Relaxed structures: GeSi7C7Sn

A uniaxial stress strained GeSi7C7Sn along [0001]. Positive strain is tensile. Indices refer to the conventional cell of the ordered crystal (P3m1). The atoms and the rest of the lattice relaxed, so that the only stress is the imposed one.

GeSi7C7Sn (P3m1), -1% uniaxial strain along [0001], relaxed in PBEsol (Quantum ESPRESSO):
{"group": "P3m1", "cell": {"a": 3.192, "c": 21.556}, "sites": [["C", "1a", 0, 0, 0.2625], ["C", "1a", 0, 0, 0.4926], ["C", "1a", 0, 0, 0.7497], ["C", "1b", "1/3", "2/3", 0.1471], ["C", "1b", "1/3", "2/3", 0.6065], ["C", "1c", "2/3", "1/3", 0.3772], ["C", "1c", "2/3", "1/3", 0.862], ["Ge", "1a", 0, 0, 0.0113], ["Si", "1a", 0, 0, 0.1218], ["Si", "1a", 0, 0, 0.3503], ["Si", "1a", 0, 0, 0.5797], ["Si", "1a", 0, 0, 0.8345], ["Si", "1b", "1/3", "2/3", 0.2358], ["Si", "1c", "2/3", "1/3", 0.4649], ["Si", "1c", "2/3", "1/3", 0.9488], ["Sn", "1b", "1/3", "2/3", 0.7073]]}

GeSi7C7Sn (P3m1), -0.5% uniaxial strain along [0001], relaxed in PBEsol (Quantum ESPRESSO):
{"group": "P3m1", "cell": {"a": 3.188, "c": 21.665}, "sites": [["C", "1a", 0, 0, 0.2629], ["C", "1a", 0, 0, 0.4927], ["C", "1a", 0, 0, 0.7496], ["C", "1b", "1/3", "2/3", 0.1475], ["C", "1b", "1/3", "2/3", 0.6064], ["C", "1c", "2/3", "1/3", 0.3775], ["C", "1c", "2/3", "1/3", 0.8616], ["Ge", "1a", 0, 0, 0.0114], ["Si", "1a", 0, 0, 0.1219], ["Si", "1a", 0, 0, 0.3504], ["Si", "1a", 0, 0, 0.5796], ["Si", "1a", 0, 0, 0.8341], ["Si", "1b", "1/3", "2/3", 0.236], ["Si", "1c", "2/3", "1/3", 0.4649], ["Si", "1c", "2/3", "1/3", 0.9482], ["Sn", "1b", "1/3", "2/3", 0.707]]}

GeSi7C7Sn (P3m1), +0.5% uniaxial strain along [0001], relaxed in PBEsol (Quantum ESPRESSO):
{"group": "P3m1", "cell": {"a": 3.183, "c": 21.883}, "sites": [["C", "1a", 0, 0, 0.2633], ["C", "1a", 0, 0, 0.493], ["C", "1a", 0, 0, 0.7496], ["C", "1b", "1/3", "2/3", 0.148], ["C", "1b", "1/3", "2/3", 0.6065], ["C", "1c", "2/3", "1/3", 0.3779], ["C", "1c", "2/3", "1/3", 0.8615], ["Ge", "1a", 0, 0, 0.0111], ["Si", "1a", 0, 0, 0.1218], ["Si", "1a", 0, 0, 0.3505], ["Si", "1a", 0, 0, 0.5795], ["Si", "1a", 0, 0, 0.8338], ["Si", "1b", "1/3", "2/3", 0.236], ["Si", "1c", "2/3", "1/3", 0.4649], ["Si", "1c", "2/3", "1/3", 0.9478], ["Sn", "1b", "1/3", "2/3", 0.7069]]}

GeSi7C7Sn (P3m1), +1% uniaxial strain along [0001], relaxed in PBEsol (Quantum ESPRESSO):
{"group": "P3m1", "cell": {"a": 3.181, "c": 21.992}, "sites": [["C", "1a", 0, 0, 0.2635], ["C", "1a", 0, 0, 0.4931], ["C", "1a", 0, 0, 0.7496], ["C", "1b", "1/3", "2/3", 0.1482], ["C", "1b", "1/3", "2/3", 0.6065], ["C", "1c", "2/3", "1/3", 0.378], ["C", "1c", "2/3", "1/3", 0.8613], ["Ge", "1a", 0, 0, 0.011], ["Si", "1a", 0, 0, 0.1218], ["Si", "1a", 0, 0, 0.3505], ["Si", "1a", 0, 0, 0.5795], ["Si", "1a", 0, 0, 0.8336], ["Si", "1b", "1/3", "2/3", 0.236], ["Si", "1c", "2/3", "1/3", 0.4649], ["Si", "1c", "2/3", "1/3", 0.9475], ["Sn", "1b", "1/3", "2/3", 0.7068]]}

GeSi7C7Sn (P3m1), +1% uniaxial strain along [0001], other dimensions held, relaxed in PBEsol (Quantum ESPRESSO):
{"group": "P3m1", "cell": {"a": 3.185, "c": 21.992}, "sites": [["C", "1a", 0, 0, 0.2635], ["C", "1a", 0, 0, 0.4931], ["C", "1a", 0, 0, 0.7496], ["C", "1b", "1/3", "2/3", 0.1482], ["C", "1b", "1/3", "2/3", 0.6065], ["C", "1c", "2/3", "1/3", 0.378], ["C", "1c", "2/3", "1/3", 0.8613], ["Ge", "1a", 0, 0, 0.011], ["Si", "1a", 0, 0, 0.1219], ["Si", "1a", 0, 0, 0.3505], ["Si", "1a", 0, 0, 0.5795], ["Si", "1a", 0, 0, 0.8336], ["Si", "1b", "1/3", "2/3", 0.236], ["Si", "1c", "2/3", "1/3", 0.4649], ["Si", "1c", "2/3", "1/3", 0.9475], ["Sn", "1b", "1/3", "2/3", 0.7068]]}
